Computed properties of ZrNiSi (P63mc)

ZrNiSi was derived from TiNiSi (P63mc) by replacing Ti by Zr.

The geometry is from PBEsol (420 eV cutoff) under symmetry constraints. Values from the hybrid HSE06 follow a separate relaxation.

Computing times, on virtual CPUs of a shared AMD EPYC server
Method | k-points | One run
PBEsol | 11×11×6 | 29 s on 1 CPU
r2SCAN | 11×11×6 | 33 s on 1 CPU
HSE06 | 9×9×5 | 46 s on 4 CPUs
PBEsol+DMFT (w2dynamics) | 14×14×8 | not given
One run is the wall time to compute the 6-atom cell from scratch, at fixed geometry with those k-points, plus any analysis of its bands, orbitals and charges, which differs between methods. DMFT's k-points and times are for primitive cells, which can have fewer atoms, and one run covers its bands and all the iterations of its loop.

The properties listed below are for a state with no moment on Ni. The plasma energy is the unscreened one, from the bands' slopes on the Fermi surface, which was sampled on a fine grid of its own, and not on the k-mesh. It is not the plasmon's energy, which is shifted by transitions between bands. Among metals that have been measured, Drude fits to optical data mostly come within 10% of such values for simple and noble metals. They are up to about 40% lower for transition metals and their compounds, and lower still for strongly correlated ones. The mean over directions is a root mean square. The product ρλ of resistivity and mean free path follows from the Fermi surface alone, which was sampled on a fine grid of its own, and not on the k-mesh. It assumes one mean free path λ for all electrons, and gives neither ρ nor λ by itself. The smaller it is, the less resistivity a thin film's or wire's surfaces add. As a guide to real films it is rough: among metals that have been measured, fits to resistivity against thickness match it for some, and are larger for most, at times tenfold. The mean over directions is a harmonic one. HSE06 tends to make a metal's bands too wide and its moments too large, so a GGA is often nearer to measurement.

data_ZrNiSi
_symmetry_space_group_name_H-M 'P63mc'
_symmetry_Int_Tables_number 186
_cell_length_a 3.999
_cell_length_b 3.999
_cell_length_c 6.464
_cell_angle_alpha 90
_cell_angle_beta 90
_cell_angle_gamma 120
loop_
_atom_site_label
_atom_site_fract_x
_atom_site_fract_y
_atom_site_fract_z
Si1 0.6667 0.3333 0.2638
Zr1 0 0 0.4984
Ni1 0.3333 0.6667 0.181

Property | Method and value
Formation energy (eV/atom) | PBEsol gives −0.928, HSE06 gives −0.944
Volume per atom (Å³) | PBEsol gives 14.92, HSE06 gives 15.10
Drude plasma energy (mean over directions), in eV | PBEsol gives 1.95
Resistivity times mean free path, ρλ (mean over directions), in 10⁻¹⁶ Ω m² | PBEsol gives 41.7

It has no band gap in PBEsol, and the states at the Fermi level are mainly Zr d and Ni d. It has none in HSE06 either. r2SCAN in a DFT program disagrees on the resistivity times mean free path, ρλ (mean over directions), giving 52.6 × 10⁻¹⁶ Ω m². Dynamical mean-field theory (PBEsol+DMFT in w2dynamics; U = 8.5 eV and J = 0.93 eV on Ni d) describes the paramagnet at 600 K. Such results depend on U and J. The paramagnet is a Fermi liquid. It has a mass enhancement of 1.1 and no large unscreened d moment.

At 0 K, PBEsol finds no imaginary vibration in a supercell of 192 atoms.